Relaxed structures: W2Mo2CrN5

A uniaxial stress strained W2Mo2CrN5 along [0001]. Positive strain is tensile. The atoms and the rest of the lattice relaxed, so that the only stress is the imposed one.

W2Mo2CrN5 (P3m1), unstable to distortion according to a learned potential, relaxed in PBEsol (Quantum ESPRESSO):
{"group": "P3m1", "cell": {"a": 2.821, "c": 13.933}, "sites": [["Cr", "1a", 0, 0, 0.598], ["Mo", "1a", 0, 0, 0.2043], ["Mo", "1a", 0, 0, 0.408], ["N", "1c", "2/3", "1/3", 0.0985], ["N", "1c", "2/3", "1/3", 0.3074], ["N", "1c", "2/3", "1/3", 0.5082], ["N", "1c", "2/3", "1/3", 0.6926], ["N", "1c", "2/3", "1/3", 0.8934], ["W", "1a", 0, 0, 0.7911], ["W", "1a", 0, 0, 0.9984]]}

W2Mo2CrN5 (P3m1), unstable to distortion according to a learned potential, relaxed in GAM (VASP):
{"group": "P3m1", "cell": {"a": 2.84, "c": 14.158}, "sites": [["Cr", "1a", 0, 0, 0.598], ["Mo", "1a", 0, 0, 0.2044], ["Mo", "1a", 0, 0, 0.4083], ["N", "1c", "2/3", "1/3", 0.0956], ["N", "1c", "2/3", "1/3", 0.308], ["N", "1c", "2/3", "1/3", 0.5081], ["N", "1c", "2/3", "1/3", 0.695], ["N", "1c", "2/3", "1/3", 0.8933], ["W", "1a", 0, 0, 0.7916], ["W", "1a", 0, 0, 0.9977]]}

W2Mo2CrN5 (P3m1), -1.5% uniaxial strain along [0001], relaxed in r2SCAN (VASP):
{"group": "P3m1", "cell": {"a": 2.854, "c": 13.82}, "sites": [["Cr", "1a", 0, 0, 0.598], ["Mo", "1a", 0, 0, 0.2039], ["Mo", "1a", 0, 0, 0.4081], ["N", "1c", "2/3", "1/3", 0.0974], ["N", "1c", "2/3", "1/3", 0.307], ["N", "1c", "2/3", "1/3", 0.5083], ["N", "1c", "2/3", "1/3", 0.6939], ["N", "1c", "2/3", "1/3", 0.8937], ["W", "1a", 0, 0, 0.7913], ["W", "1a", 0, 0, 0.9983]]}

W2Mo2CrN5 (P3m1), -1.5% uniaxial strain along [0001], relaxed in PBEsol (Quantum ESPRESSO):
{"group": "P3m1", "cell": {"a": 2.833, "c": 13.724}, "sites": [["Cr", "1a", 0, 0, 0.5981], ["Mo", "1a", 0, 0, 0.2041], ["Mo", "1a", 0, 0, 0.4078], ["N", "1c", "2/3", "1/3", 0.0988], ["N", "1c", "2/3", "1/3", 0.307], ["N", "1c", "2/3", "1/3", 0.5081], ["N", "1c", "2/3", "1/3", 0.6925], ["N", "1c", "2/3", "1/3", 0.8938], ["W", "1a", 0, 0, 0.7913], ["W", "1a", 0, 0, 0.9986]]}

W2Mo2CrN5 (P3m1), -1.5% uniaxial strain along [0001], relaxed in GAM (VASP):
{"group": "P3m1", "cell": {"a": 2.85, "c": 13.945}, "sites": [["Cr", "1a", 0, 0, 0.5981], ["Mo", "1a", 0, 0, 0.2041], ["Mo", "1a", 0, 0, 0.408], ["N", "1c", "2/3", "1/3", 0.0966], ["N", "1c", "2/3", "1/3", 0.3074], ["N", "1c", "2/3", "1/3", 0.5079], ["N", "1c", "2/3", "1/3", 0.6946], ["N", "1c", "2/3", "1/3", 0.8936], ["W", "1a", 0, 0, 0.7916], ["W", "1a", 0, 0, 0.9981]]}

W2Mo2CrN5 (P3m1), -0.75% uniaxial strain along [0001], relaxed in r2SCAN (VASP):
{"group": "P3m1", "cell": {"a": 2.848, "c": 13.925}, "sites": [["Cr", "1a", 0, 0, 0.598], ["Mo", "1a", 0, 0, 0.2041], ["Mo", "1a", 0, 0, 0.4083], ["N", "1c", "2/3", "1/3", 0.0971], ["N", "1c", "2/3", "1/3", 0.3074], ["N", "1c", "2/3", "1/3", 0.5084], ["N", "1c", "2/3", "1/3", 0.694], ["N", "1c", "2/3", "1/3", 0.8934], ["W", "1a", 0, 0, 0.7912], ["W", "1a", 0, 0, 0.9981]]}

W2Mo2CrN5 (P3m1), -0.75% uniaxial strain along [0001], relaxed in PBEsol (Quantum ESPRESSO):
{"group": "P3m1", "cell": {"a": 2.827, "c": 13.828}, "sites": [["Cr", "1a", 0, 0, 0.5981], ["Mo", "1a", 0, 0, 0.2042], ["Mo", "1a", 0, 0, 0.4079], ["N", "1c", "2/3", "1/3", 0.0986], ["N", "1c", "2/3", "1/3", 0.3072], ["N", "1c", "2/3", "1/3", 0.5082], ["N", "1c", "2/3", "1/3", 0.6925], ["N", "1c", "2/3", "1/3", 0.8936], ["W", "1a", 0, 0, 0.7912], ["W", "1a", 0, 0, 0.9985]]}

W2Mo2CrN5 (P3m1), -0.75% uniaxial strain along [0001], relaxed in GAM (VASP):
{"group": "P3m1", "cell": {"a": 2.845, "c": 14.051}, "sites": [["Cr", "1a", 0, 0, 0.598], ["Mo", "1a", 0, 0, 0.2043], ["Mo", "1a", 0, 0, 0.4081], ["N", "1c", "2/3", "1/3", 0.0961], ["N", "1c", "2/3", "1/3", 0.3077], ["N", "1c", "2/3", "1/3", 0.508], ["N", "1c", "2/3", "1/3", 0.6948], ["N", "1c", "2/3", "1/3", 0.8935], ["W", "1a", 0, 0, 0.7916], ["W", "1a", 0, 0, 0.9979]]}

W2Mo2CrN5 (P3m1), +0.75% uniaxial strain along [0001], relaxed in r2SCAN (VASP):
{"group": "P3m1", "cell": {"a": 2.837, "c": 14.136}, "sites": [["Cr", "1a", 0, 0, 0.5978], ["Mo", "1a", 0, 0, 0.2044], ["Mo", "1a", 0, 0, 0.4085], ["N", "1c", "2/3", "1/3", 0.0964], ["N", "1c", "2/3", "1/3", 0.3079], ["N", "1c", "2/3", "1/3", 0.5086], ["N", "1c", "2/3", "1/3", 0.6943], ["N", "1c", "2/3", "1/3", 0.893], ["W", "1a", 0, 0, 0.7911], ["W", "1a", 0, 0, 0.9979]]}

W2Mo2CrN5 (P3m1), +0.75% uniaxial strain along [0001], relaxed in PBEsol (Quantum ESPRESSO):
{"group": "P3m1", "cell": {"a": 2.816, "c": 14.037}, "sites": [["Cr", "1a", 0, 0, 0.598], ["Mo", "1a", 0, 0, 0.2044], ["Mo", "1a", 0, 0, 0.4081], ["N", "1c", "2/3", "1/3", 0.0983], ["N", "1c", "2/3", "1/3", 0.3075], ["N", "1c", "2/3", "1/3", 0.5083], ["N", "1c", "2/3", "1/3", 0.6927], ["N", "1c", "2/3", "1/3", 0.8933], ["W", "1a", 0, 0, 0.7911], ["W", "1a", 0, 0, 0.9983]]}

W2Mo2CrN5 (P3m1), +0.75% uniaxial strain along [0001], relaxed in GAM (VASP):
{"group": "P3m1", "cell": {"a": 2.835, "c": 14.264}, "sites": [["Cr", "1a", 0, 0, 0.5979], ["Mo", "1a", 0, 0, 0.2046], ["Mo", "1a", 0, 0, 0.4084], ["N", "1c", "2/3", "1/3", 0.0949], ["N", "1c", "2/3", "1/3", 0.3085], ["N", "1c", "2/3", "1/3", 0.5082], ["N", "1c", "2/3", "1/3", 0.6953], ["N", "1c", "2/3", "1/3", 0.8932], ["W", "1a", 0, 0, 0.7916], ["W", "1a", 0, 0, 0.9975]]}

W2Mo2CrN5 (P3m1), +1.5% uniaxial strain along [0001], relaxed in r2SCAN (VASP):
{"group": "P3m1", "cell": {"a": 2.832, "c": 14.241}, "sites": [["Cr", "1a", 0, 0, 0.5978], ["Mo", "1a", 0, 0, 0.2045], ["Mo", "1a", 0, 0, 0.4086], ["N", "1c", "2/3", "1/3", 0.096], ["N", "1c", "2/3", "1/3", 0.3081], ["N", "1c", "2/3", "1/3", 0.5087], ["N", "1c", "2/3", "1/3", 0.6946], ["N", "1c", "2/3", "1/3", 0.8929], ["W", "1a", 0, 0, 0.7911], ["W", "1a", 0, 0, 0.9977]]}

W2Mo2CrN5 (P3m1), +1.5% uniaxial strain along [0001], relaxed in PBEsol (Quantum ESPRESSO):
{"group": "P3m1", "cell": {"a": 2.811, "c": 14.142}, "sites": [["Cr", "1a", 0, 0, 0.598], ["Mo", "1a", 0, 0, 0.2045], ["Mo", "1a", 0, 0, 0.4081], ["N", "1c", "2/3", "1/3", 0.0981], ["N", "1c", "2/3", "1/3", 0.3077], ["N", "1c", "2/3", "1/3", 0.5083], ["N", "1c", "2/3", "1/3", 0.6929], ["N", "1c", "2/3", "1/3", 0.8931], ["W", "1a", 0, 0, 0.7911], ["W", "1a", 0, 0, 0.9983]]}

W2Mo2CrN5 (P3m1), +1.5% uniaxial strain along [0001], relaxed in GAM (VASP):
{"group": "P3m1", "cell": {"a": 2.83, "c": 14.37}, "sites": [["Cr", "1a", 0, 0, 0.5978], ["Mo", "1a", 0, 0, 0.205], ["Mo", "1a", 0, 0, 0.4087], ["N", "1c", "2/3", "1/3", 0.0939], ["N", "1c", "2/3", "1/3", 0.309], ["N", "1c", "2/3", "1/3", 0.5084], ["N", "1c", "2/3", "1/3", 0.6956], ["N", "1c", "2/3", "1/3", 0.893], ["W", "1a", 0, 0, 0.7916], ["W", "1a", 0, 0, 0.9971]]}

W2Mo2CrN5 (P3m1), +1.5% uniaxial strain along [0001], other dimensions held, relaxed in r2SCAN (VASP):
{"group": "P3m1", "cell": {"a": 2.842, "c": 14.241}, "sites": [["Cr", "1a", 0, 0, 0.5976], ["Mo", "1a", 0, 0, 0.2046], ["Mo", "1a", 0, 0, 0.4086], ["N", "1c", "2/3", "1/3", 0.0957], ["N", "1c", "2/3", "1/3", 0.3081], ["N", "1c", "2/3", "1/3", 0.5086], ["N", "1c", "2/3", "1/3", 0.6949], ["N", "1c", "2/3", "1/3", 0.893], ["W", "1a", 0, 0, 0.7912], ["W", "1a", 0, 0, 0.9977]]}

W2Mo2CrN5 (P3m1), +1.5% uniaxial strain along [0001], other dimensions held, relaxed in PBEsol (Quantum ESPRESSO):
{"group": "P3m1", "cell": {"a": 2.821, "c": 14.142}, "sites": [["Cr", "1a", 0, 0, 0.5979], ["Mo", "1a", 0, 0, 0.2045], ["Mo", "1a", 0, 0, 0.4081], ["N", "1c", "2/3", "1/3", 0.0979], ["N", "1c", "2/3", "1/3", 0.3076], ["N", "1c", "2/3", "1/3", 0.5082], ["N", "1c", "2/3", "1/3", 0.6932], ["N", "1c", "2/3", "1/3", 0.8932], ["W", "1a", 0, 0, 0.7911], ["W", "1a", 0, 0, 0.9983]]}

W2Mo2CrN5 (P3m1), +1.5% uniaxial strain along [0001], other dimensions held, relaxed in GAM (VASP):
{"group": "P3m1", "cell": {"a": 2.84, "c": 14.37}, "sites": [["Cr", "1a", 0, 0, 0.5976], ["Mo", "1a", 0, 0, 0.205], ["Mo", "1a", 0, 0, 0.4086], ["N", "1c", "2/3", "1/3", 0.0936], ["N", "1c", "2/3", "1/3", 0.309], ["N", "1c", "2/3", "1/3", 0.5084], ["N", "1c", "2/3", "1/3", 0.6959], ["N", "1c", "2/3", "1/3", 0.8931], ["W", "1a", 0, 0, 0.7917], ["W", "1a", 0, 0, 0.9971]]}
